Tetragonal Tl2Ga2AlAs5 from first principles

Tl2Ga2AlAs5 was derived from In2Ga2AlSb5 (I-4m2; itself made from GaSb by substitution) by replacing Sb by As, then replacing In by Tl.

How was it computed?
We optimised the atoms and lattice with plane-wave r2SCAN in our DFT code, keeping the symmetry. For comparison we relaxed it with the hybrid HSE06 (our DFT code) and PBEsol (our DFT code).

Computing times, on virtual CPUs of a shared Intel Xeon server
Method | k-points | One run
r2SCAN (our DFT code) | 8×8×8 | 2.8 min on 2 CPUs
r2SCAN (VASP) | 8×8×8 | not given
PBEsol (our DFT code) | 8×8×8 | 2.5 min on 1 CPU
r2SCAN+SOC (our DFT code) | 8×8×8 | 2.2 min on 4 CPUs
HSE06 (our DFT code) | 8×8×8 | 89 s on 16 CPUs
HISS (our DFT code) | 8×8×8 | 2.4 min on 16 CPUs
One run is the wall time to compute the 10-atom cell from scratch, at fixed geometry with those k-points, plus any analysis of its bands, orbitals and charges, which differs between methods.

Spin-orbit coupling is left out of the properties listed below, though the crystal holds Tl.

Where are the atoms?
The crystal is tetragonal (I-4m2). Its primitive cell in JSON:
{"lattice_angstrom": [[0.0, -4.1547, 0.0], [-4.1547, 0.0, 0.0], [2.0774, -2.0774, -14.8655]], "species": ["Al", "Ga", "Ga", "Tl", "Tl", "As", "As", "As", "As", "As"], "fractional": [[0.5, 0.5, 0.0], [0.7037, 0.2963, 0.5926], [0.2963, 0.7037, 0.4074], [0.8982, 0.1018, 0.2035], [0.1018, 0.8982, 0.7965], [0.75, 0.75, 0.5], [0.3418, 0.1582, 0.3164], [0.9549, 0.5451, 0.0903], [0.5451, 0.9549, 0.9097], [0.1582, 0.3418, 0.6836]]}

What is known of its stability?
At 0 K, r2SCAN finds no imaginary vibration at the zone centre.

What does the calculation predict?
Property | r2SCAN | HSE06 | PBEsol
Band gap (eV) | 0.00 | 0.22 | 0.00
Formation energy (eV/atom) | −0.258 | −0.260 | −0.126
Volume per atom (Å³) | 25.66 | 25.66 | 25.48
Bulk modulus (GPa) | n/a | n/a | 59

It has no band gap in r2SCAN. The hybrid HISS in our DFT code disagrees on the band gap, giving 0.68 eV. MS1 in the program VASP has no result, as its relaxation didn't settle in 14 steps.